La2PtAgZn4 (Amm2)

This crystal was derived from La2PtAuZn4 (Amm2) by replacing Au by Ag.

Structure relaxed by r2SCAN in our DFT code. Relaxed separately: the hybrid HSE06 (our DFT code) and PBEsol (our DFT code).

Computing times, on virtual CPUs of a shared AMD EPYC server
Method | k-points | One run
r2SCAN (our DFT code) | 6×9×9 | 2.1 min on 1 CPU
PBEsol (our DFT code) | 6×9×9 | 88 s on 1 CPU
MS0 (VASP) | 6×9×9 | not given
r2SCAN+SOC (our DFT code) | 6×9×9 | 1.8 min on 6 CPUs
HSE06 (our DFT code) | 5×7×7 | 77 s on 6 CPUs
HSE12 (our DFT code) | 5×7×7 | 72 s on 6 CPUs
One run is the wall time to compute the 8-atom cell from scratch, at fixed geometry with those k-points, plus any analysis of its bands, orbitals and charges, which differs between methods.

The resistivity is only the part that phonons cause in a perfect, ordered crystal, by the Boltzmann equation with harmonic phonons and no thermal expansion. In tests, half of 74 compounds measured 1.1 to 2 times r2SCAN's value, or 1.2 to 2.1 times PBEsol's, in part from their defects. A quarter measured more, carbides often several times as much, and a few about a third less than was computed. Spin-orbit coupling is left out, and can matter with Pt: in tests with Ta, W, Re, Ir and Pt, leaving it out put the resistivity 4 to 36% low. The mean over directions is the inverse of the mean conductivity, and is near a polycrystal's value. HSE06 tends to make a metal's bands too wide and its moments too large, so a GGA is often nearer to measurement.

The crystal is orthorhombic (Amm2). Its primitive cell in extended XYZ format, in Å:
8
Lattice="7.0285 0 0 0 2.2842 5.0288 0 -2.2842 5.0288" pbc="T T T"
Zn 1.292 0 7.144
Zn 5.736 0 7.144
Zn 2.185 0 4.521
Zn 4.844 0 4.521
La 0 0 10.036
La 3.514 0 1.667
Pt 0 0 2.863
Ag 3.514 0 8.767

Formation energy (eV/atom): r2SCAN gives −0.535, HSE06 gives −0.550, PBEsol gives −0.491
Volume per atom (Å³): r2SCAN gives 20.18, HSE06 gives 20.66, PBEsol gives 19.51
Resistivity from phonons at 300 K (mean over directions), in μΩ cm: r2SCAN gives 51.4, PBEsol gives 45.8
Bulk modulus (GPa): PBEsol gives 86

It has no band gap in r2SCAN. It has none in HSE06 or HSE12 either. BLYP in the program VASP disagrees on the volume per atom, giving 22.13 Å³.

At 0 K, r2SCAN finds no imaginary vibration in a supercell of 144 atoms, though the machine-learned potential SevenNet-l3i5 finds a vibration that is very soft or unstable.